Relaxed structures: Cu2CdSnS4

In Cu2CdSnS4, one Sn atom in 5 was replaced by Mo or Pt. All runs used one cell of 40 atoms, in which the atoms and the lattice relaxed.

Mo substituting for Sn in Cu2CdSnS4 (I-42m), 1 in 5, spin-polarized, relaxed in r2SCAN (VASP):
{"group": "I-4", "cell": {"a": 12.458, "c": 10.818}, "sites": [["Cd", "2a", 0, 0, 0], ["Cd", "8g", 0.1003, 0.2984, 0.4982], ["Cu", "2c", 0, 0.5, 0.25], ["Cu", "2d", 0, 0.5, 0.75], ["Cu", "8g", 0.0973, 0.8013, 0.2537], ["Cu", "8g", 0.1009, 0.8027, 0.7465], ["Mo", "2b", 0, 0, 0.5], ["S", "8g", 0.0452, 0.6528, 0.141], ["S", "8g", 0.0462, 0.1384, 0.3667], ["S", "8g", 0.0515, 0.155, 0.8591], ["S", "8g", 0.0551, 0.6484, 0.6388], ["S", "8g", 0.244, 0.2512, 0.1405], ["Sn", "8g", 0.0994, 0.2995, 0]]}

Mo substituting for Sn in Cu2CdSnS4 (I-42m), 1 in 5, spin-polarized, relaxed in PBEsol (VASP):
{"group": "I-4", "cell": {"a": 12.356, "c": 10.758}, "sites": [["Cd", "2a", 0, 0, 0], ["Cd", "8g", 0.1011, 0.2994, 0.4984], ["Cu", "2c", 0, 0.5, 0.25], ["Cu", "2d", 0, 0.5, 0.75], ["Cu", "8g", 0.0971, 0.8021, 0.2542], ["Cu", "8g", 0.1012, 0.8021, 0.7463], ["Mo", "2b", 0, 0, 0.5], ["S", "8g", 0.0464, 0.1379, 0.3678], ["S", "8g", 0.0464, 0.6529, 0.1439], ["S", "8g", 0.0505, 0.1533, 0.8568], ["S", "8g", 0.0537, 0.6488, 0.6401], ["S", "8g", 0.2452, 0.251, 0.1427], ["Sn", "8g", 0.099, 0.299, 0.9999]]}

Pt substituting for Sn in Cu2CdSnS4 (I-42m), 1 in 5, relaxed in r2SCAN (VASP):
{"group": "I-4", "cell": {"a": 12.333, "c": 10.986}, "sites": [["Cd", "2a", 0, 0, 0], ["Cd", "8g", 0.097, 0.285, 0.4932], ["Cu", "2c", 0, 0.5, 0.25], ["Cu", "2d", 0, 0.5, 0.75], ["Cu", "8g", 0.0947, 0.8007, 0.2482], ["Cu", "8g", 0.1032, 0.802, 0.7526], ["Pt", "2b", 0, 0, 0.5], ["S", "8g", 0.0448, 0.131, 0.3554], ["S", "8g", 0.0494, 0.6497, 0.1382], ["S", "8g", 0.0519, 0.1576, 0.8631], ["S", "8g", 0.0523, 0.6505, 0.6382], ["S", "8g", 0.2453, 0.7457, 0.361], ["Sn", "8g", 0.0986, 0.3037, 0.0012]]}

Pt substituting for Sn in Cu2CdSnS4 (I-42m), 1 in 5, relaxed in PBEsol (VASP):
{"group": "I-4", "cell": {"a": 12.222, "c": 10.927}, "sites": [["Cd", "2a", 0, 0, 0], ["Cd", "8g", 0.0972, 0.2859, 0.4932], ["Cu", "2c", 0, 0.5, 0.25], ["Cu", "2d", 0, 0.5, 0.75], ["Cu", "8g", 0.0952, 0.8012, 0.2483], ["Cu", "8g", 0.103, 0.801, 0.7527], ["Pt", "2b", 0, 0, 0.5], ["S", "8g", 0.0452, 0.1312, 0.3558], ["S", "8g", 0.0505, 0.6496, 0.1401], ["S", "8g", 0.0512, 0.6508, 0.6398], ["S", "8g", 0.0513, 0.1562, 0.8611], ["S", "8g", 0.2455, 0.7471, 0.3593], ["Sn", "8g", 0.0987, 0.3034, 0.0011]]}

Pt substituting for Sn in Cu2CdSnS4 (I-42m), 1 in 5, relaxed in vdW-DF3-opt2 (Quantum ESPRESSO):
{"group": "I-4", "cell": {"a": 12.315, "c": 11.021}, "sites": [["Cd", "2a", 0, 0, 0], ["Cd", "8g", 0.0973, 0.285, 0.4932], ["Cu", "2c", 0, 0.5, 0.25], ["Cu", "2d", 0, 0.5, 0.75], ["Cu", "8g", 0.095, 0.8011, 0.2479], ["Cu", "8g", 0.103, 0.8009, 0.753], ["Pt", "2b", 0, 0, 0.5], ["S", "8g", 0.0451, 0.1309, 0.3551], ["S", "8g", 0.0508, 0.651, 0.6399], ["S", "8g", 0.0511, 0.6494, 0.14], ["S", "8g", 0.0513, 0.1564, 0.8614], ["S", "8g", 0.2454, 0.7471, 0.3592], ["Sn", "8g", 0.0985, 0.3038, 0.0012]]}
